Relaxed structures: HgZnSeSO8

In HgZnSeSO8, one O atom in 16 (site 2 of 6) was replaced by N or F. All runs used one cell of 24 atoms, in which the atoms and the lattice relaxed.

N substituting for O (site 2 of 6) in HgZnSeSO8 (Pm), 1 in 16, spin-polarized, relaxed in PBEsol (VASP):
24
Lattice="-4.5067 0 -4.4506 5.3284 0 -5.2515 4.9175 -6.5322 -0.4004" pbc="T T T"
O 6.362 -5.224 -8.296
O 1.444 -1.308 -7.896
Se 2.447 0 -7.462
Zn 1.023 -3.291 -7.214
O -1.271 0 -6.811
O 4.171 -1.956 -6.19
O 4.855 -4.213 -6.112
O 2.468 -3.676 -5.858
O -0.062 -2.32 -5.712
N 2.35 0 -5.645
S 3.846 -3.247 -5.54
S -1.071 -3.285 -5.14
O -3.396 0 -5.107
Hg 0.085 0 -4.994
Hg 4.291 0 -4.643
O 3.98 -3.192 -4.065
O -0.937 -3.34 -3.665
O 5.927 -5.204 -3.524
O 1.01 -1.329 -3.124
O -1.427 0 -2.938
Zn 0.612 -3.242 -2.363
Se 1.557 0 -2.22
O 3.76 -4.576 -1.338
O 2.058 -2.856 -1.007

F substituting for O (site 2 of 6) in HgZnSeSO8 (Pm), 1 in 16, spin-polarized, relaxed in PBEsol (VASP):
24
Lattice="-4.6515 0 -4.5502 5.5178 0 -5.3897 5.0847 -6.237 -0.4197" pbc="T T T"
O 1.61 -1.282 -8.125
Se 2.678 0 -7.682
Zn 1.149 -3.079 -7.395
O -1.318 0 -7.067
O 5.039 -3.85 -6.308
O 4.266 -1.584 -6.182
O 2.654 -3.417 -6.034
O -0.045 -2.387 -5.888
S 4.001 -2.964 -5.659
F 2.01 0 -5.576
O -3.396 0 -5.32
S -1.084 -3.273 -5.239
Hg -0.166 0 -5.059
Hg 4.438 0 -4.534
O 4.153 -3.011 -4.191
O -0.932 -3.226 -3.771
O 6.126 -4.91 -3.632
O -1.537 0 -3.333
O 1.177 -4.955 -3.155
O 1.041 -1.327 -3.212
Zn 0.716 -3.158 -2.425
Se 1.625 0 -2.342
O 3.833 -4.653 -1.212
O 2.221 -2.82 -1.064
